Relaxed structures: MgCd2Zn2O5

In MgCd2Zn2O5, every Cd atom was replaced by Cu, Ge, Sn or Hg. Each began in the structure of MgCd2Zn2O5, and the atoms and the lattice relaxed within its symmetry.

MgCd2Zn2O5 (R3m), relaxed in r2SCAN:
{"group": "R3m", "cell": {"a": 3.331, "c": 41.995}, "sites": [["Cd", "3a", 0, 0, 0.0029], ["Cd", "3a", 0, 0, 0.2001], ["Mg", "3a", 0, 0, 0.5999], ["O", "3a", 0, 0, 0.0551], ["O", "3a", 0, 0, 0.2523], ["O", "3a", 0, 0, 0.4496], ["O", "3a", 0, 0, 0.6462], ["O", "3a", 0, 0, 0.8436], ["Zn", "3a", 0, 0, 0.403], ["Zn", "3a", 0, 0, 0.7974]]}

MgCd2Zn2O5 (R3m), relaxed in r2SCANh:
{"group": "R3m", "cell": {"a": 3.326, "c": 41.872}, "sites": [["Cd", "3a", 0, 0, 0.0028], ["Cd", "3a", 0, 0, 0.2], ["Mg", "3a", 0, 0, 0.5999], ["O", "3a", 0, 0, 0.055], ["O", "3a", 0, 0, 0.2523], ["O", "3a", 0, 0, 0.4496], ["O", "3a", 0, 0, 0.6462], ["O", "3a", 0, 0, 0.8437], ["Zn", "3a", 0, 0, 0.403], ["Zn", "3a", 0, 0, 0.7975]]}

MgCu2Zn2O5 (R3m), relaxed in r2SCAN:
{"group": "R3m", "cell": {"a": 3.201, "c": 39.1}, "sites": [["Cu", "3a", 0, 0, 0.1996], ["Cu", "3a", 0, 0, 0.9985], ["Mg", "3a", 0, 0, 0.599], ["O", "3a", 0, 0, 0.0503], ["O", "3a", 0, 0, 0.2512], ["O", "3a", 0, 0, 0.4504], ["O", "3a", 0, 0, 0.6506], ["O", "3a", 0, 0, 0.8509], ["Zn", "3a", 0, 0, 0.3993], ["Zn", "3a", 0, 0, 0.8002]]}

MgCu2Zn2O5 (R3m), relaxed in PBEsol:
{"group": "R3m", "cell": {"a": 3.199, "c": 38.966}, "sites": [["Cu", "3a", 0, 0, 0.0016], ["Cu", "3a", 0, 0, 0.8003], ["Mg", "3a", 0, 0, 0.401], ["O", "3a", 0, 0, 0.1489], ["O", "3a", 0, 0, 0.3491], ["O", "3a", 0, 0, 0.5496], ["O", "3a", 0, 0, 0.749], ["O", "3a", 0, 0, 0.9499], ["Zn", "3a", 0, 0, 0.1997], ["Zn", "3a", 0, 0, 0.6008]]}

MgCu2Zn2O5 (R3m), relaxed in HSE06:
{"group": "R3m", "cell": {"a": 3.201, "c": 39.51}, "sites": [["Cu", "3a", 0, 0, 0.0015], ["Cu", "3a", 0, 0, 0.8005], ["Mg", "3a", 0, 0, 0.4011], ["O", "3a", 0, 0, 0.1491], ["O", "3a", 0, 0, 0.3495], ["O", "3a", 0, 0, 0.5494], ["O", "3a", 0, 0, 0.7484], ["O", "3a", 0, 0, 0.9495], ["Zn", "3a", 0, 0, 0.2002], ["Zn", "3a", 0, 0, 0.6006]]}

MgGe2Zn2O5 (R3m), unstable to distortion according to a learned potential, relaxed in PBEsol:
{"group": "R3m", "cell": {"a": 3.237, "c": 44.304}, "sites": [["Ge", "3a", 0, 0, 0.8023], ["Ge", "3a", 0, 0, 0.9975], ["Mg", "3a", 0, 0, 0.4007], ["O", "3a", 0, 0, 0.1583], ["O", "3a", 0, 0, 0.3538], ["O", "3a", 0, 0, 0.5497], ["O", "3a", 0, 0, 0.7451], ["O", "3a", 0, 0, 0.941], ["Zn", "3a", 0, 0, 0.2052], ["Zn", "3a", 0, 0, 0.5964]]}

MgGe2Zn2O5 (R3m), unstable to distortion according to a learned potential, relaxed in HSE06:
{"group": "R3m", "cell": {"a": 3.235, "c": 46.489}, "sites": [["Ge", "3a", 0, 0, 0.0002], ["Ge", "3a", 0, 0, 0.8051], ["Mg", "3a", 0, 0, 0.4008], ["O", "3a", 0, 0, 0.1585], ["O", "3a", 0, 0, 0.3537], ["O", "3a", 0, 0, 0.5484], ["O", "3a", 0, 0, 0.742], ["O", "3a", 0, 0, 0.938], ["Zn", "3a", 0, 0, 0.2071], ["Zn", "3a", 0, 0, 0.5962]]}

MgSn2Zn2O5 (R3m), unstable to distortion according to a learned potential, relaxed in PBEsol:
{"group": "R3m", "cell": {"a": 3.273, "c": 45.418}, "sites": [["Mg", "3a", 0, 0, 0.5996], ["O", "3a", 0, 0, 0.0599], ["O", "3a", 0, 0, 0.2553], ["O", "3a", 0, 0, 0.4492], ["O", "3a", 0, 0, 0.6448], ["O", "3a", 0, 0, 0.8387], ["Sn", "3a", 0, 0, 0.0048], ["Sn", "3a", 0, 0, 0.1989], ["Zn", "3a", 0, 0, 0.4047], ["Zn", "3a", 0, 0, 0.7942]]}

MgSn2Zn2O5 (R3m), unstable to distortion according to a learned potential, relaxed in HSE06:
{"group": "R3m", "cell": {"a": 3.292, "c": 46.649}, "sites": [["Mg", "3a", 0, 0, 0.4006], ["O", "3a", 0, 0, 0.1611], ["O", "3a", 0, 0, 0.3553], ["O", "3a", 0, 0, 0.5493], ["O", "3a", 0, 0, 0.7428], ["O", "3a", 0, 0, 0.9376], ["Sn", "3a", 0, 0, 0.8035], ["Sn", "3a", 0, 0, 0.9976], ["Zn", "3a", 0, 0, 0.2072], ["Zn", "3a", 0, 0, 0.5951]]}

MgHg2Zn2O5 (R3m), relaxed in PBEsol:
{"group": "R3m", "cell": {"a": 3.311, "c": 43.197}, "sites": [["Hg", "3a", 0, 0, 0.7981], ["Hg", "3a", 0, 0, 0.9949], ["Mg", "3a", 0, 0, 0.4005], ["O", "3a", 0, 0, 0.1589], ["O", "3a", 0, 0, 0.3556], ["O", "3a", 0, 0, 0.5513], ["O", "3a", 0, 0, 0.7473], ["O", "3a", 0, 0, 0.9438], ["Zn", "3a", 0, 0, 0.2032], ["Zn", "3a", 0, 0, 0.5964]]}

MgHg2Zn2O5 (R3m), relaxed in r2SCANh:
{"group": "R3m", "cell": {"a": 3.31, "c": 43.142}, "sites": [["Hg", "3a", 0, 0, 0.0049], ["Hg", "3a", 0, 0, 0.2018], ["Mg", "3a", 0, 0, 0.5997], ["O", "3a", 0, 0, 0.0559], ["O", "3a", 0, 0, 0.2527], ["O", "3a", 0, 0, 0.4486], ["O", "3a", 0, 0, 0.6443], ["O", "3a", 0, 0, 0.8413], ["Zn", "3a", 0, 0, 0.4037], ["Zn", "3a", 0, 0, 0.797]]}

MgHg2Zn2O5 (R3m), relaxed in HSE06:
{"group": "R3m", "cell": {"a": 3.339, "c": 43.019}, "sites": [["Hg", "3a", 0, 0, 0.0043], ["Hg", "3a", 0, 0, 0.2016], ["Mg", "3a", 0, 0, 0.5997], ["O", "3a", 0, 0, 0.0556], ["O", "3a", 0, 0, 0.2528], ["O", "3a", 0, 0, 0.4488], ["O", "3a", 0, 0, 0.6446], ["O", "3a", 0, 0, 0.842], ["Zn", "3a", 0, 0, 0.4035], ["Zn", "3a", 0, 0, 0.7971]]}

MgCu2Zn2O5 (R3m), held on the lattice of MgCd2Zn2O5, relaxed in r2SCAN:
{"group": "R3m", "cell": {"a": 3.332, "c": 41.994}, "sites": [["Cu", "3a", 0, 0, 0.0013], ["Cu", "3a", 0, 0, 0.8015], ["Mg", "3a", 0, 0, 0.4018], ["O", "3a", 0, 0, 0.1495], ["O", "3a", 0, 0, 0.349], ["O", "3a", 0, 0, 0.5489], ["O", "3a", 0, 0, 0.7489], ["O", "3a", 0, 0, 0.9483], ["Zn", "3a", 0, 0, 0.2004], ["Zn", "3a", 0, 0, 0.6003]]}

MgCu2Zn2O5 (R3m), held on the lattice of MgCd2Zn2O5, relaxed in PBEsol:
{"group": "R3m", "cell": {"a": 3.328, "c": 41.864}, "sites": [["Cu", "3a", 0, 0, 0.0013], ["Cu", "3a", 0, 0, 0.8012], ["Mg", "3a", 0, 0, 0.4019], ["O", "3a", 0, 0, 0.1492], ["O", "3a", 0, 0, 0.3488], ["O", "3a", 0, 0, 0.549], ["O", "3a", 0, 0, 0.7495], ["O", "3a", 0, 0, 0.9486], ["Zn", "3a", 0, 0, 0.2002], ["Zn", "3a", 0, 0, 0.6004]]}

MgCu2Zn2O5 (R3m), held on the lattice of MgCd2Zn2O5, relaxed in HSE06:
{"group": "R3m", "cell": {"a": 3.347, "c": 41.906}, "sites": [["Cu", "3a", 0, 0, 0.198], ["Cu", "3a", 0, 0, 0.9981], ["Mg", "3a", 0, 0, 0.598], ["O", "3a", 0, 0, 0.0522], ["O", "3a", 0, 0, 0.2522], ["O", "3a", 0, 0, 0.4515], ["O", "3a", 0, 0, 0.6513], ["O", "3a", 0, 0, 0.8509], ["Zn", "3a", 0, 0, 0.3992], ["Zn", "3a", 0, 0, 0.7986]]}
